Relaxed structures: Ti2TaNi

In Ti2TaNi, a fraction x of the Ni atoms was replaced by Co. Every composition used one cell of 16 atoms with 4 of these sites, and the atoms and the lattice relaxed.

Ti8Ta4CoNi3 (I4/mmm), relaxed in PBEsol (VASP):
{"group": "I4/mmm", "cell": {"a": 6.006, "c": 13.284}, "sites": [["Co", "2b", 0, 0, 0.5], ["Ni", "2a", 0, 0, 0], ["Ni", "4c", 0, 0.5, 0], ["Ta", "4d", 0, 0.5, 0.25], ["Ta", "4e", 0, 0, 0.2492], ["Ti", "16m", 0.248, 0.248, 0.3885]]}

Ti4Ta2CoNi (P4/mmm), relaxed in r2SCAN (VASP):
{"group": "P4/mmm", "cell": {"a": 4.251, "c": 6.786}, "sites": [["Co", "1b", 0, 0, 0.5], ["Ni", "1d", 0.5, 0.5, 0.5], ["Ta", "1a", 0, 0, 0], ["Ta", "1c", 0.5, 0.5, 0], ["Ti", "4i", 0, 0.5, 0.2813]]}

Ti4Ta2CoNi (P4/mmm), relaxed in PBEsol (VASP):
{"group": "P4/mmm", "cell": {"a": 4.242, "c": 6.623}, "sites": [["Co", "1b", 0, 0, 0.5], ["Ni", "1d", 0.5, 0.5, 0.5], ["Ta", "1a", 0, 0, 0], ["Ta", "1c", 0.5, 0.5, 0], ["Ti", "4i", 0, 0.5, 0.279]]}

Ti8Ta4Co3Ni (I4/mmm), relaxed in PBEsol (VASP):
{"group": "I4/mmm", "cell": {"a": 5.984, "c": 13.254}, "sites": [["Co", "2b", 0, 0, 0.5], ["Co", "4c", 0, 0.5, 0], ["Ni", "2a", 0, 0, 0], ["Ta", "4d", 0, 0.5, 0.25], ["Ta", "4e", 0, 0, 0.2492], ["Ti", "16m", 0.2482, 0.2482, 0.3903]]}

Ti2TaCo (P4/mmm), relaxed in r2SCAN (VASP):
{"group": "P4/mmm", "cell": {"a": 2.996, "c": 6.775}, "sites": [["Co", "1d", 0.5, 0.5, 0.5], ["Ta", "1c", 0.5, 0.5, 0], ["Ti", "2g", 0, 0, 0.2835]]}

Ti2TaCo (P4/mmm), relaxed in PBEsol (VASP):
{"group": "P4/mmm", "cell": {"a": 2.984, "c": 6.634}, "sites": [["Co", "1d", 0.5, 0.5, 0.5], ["Ta", "1c", 0.5, 0.5, 0], ["Ti", "2g", 0, 0, 0.2821]]}
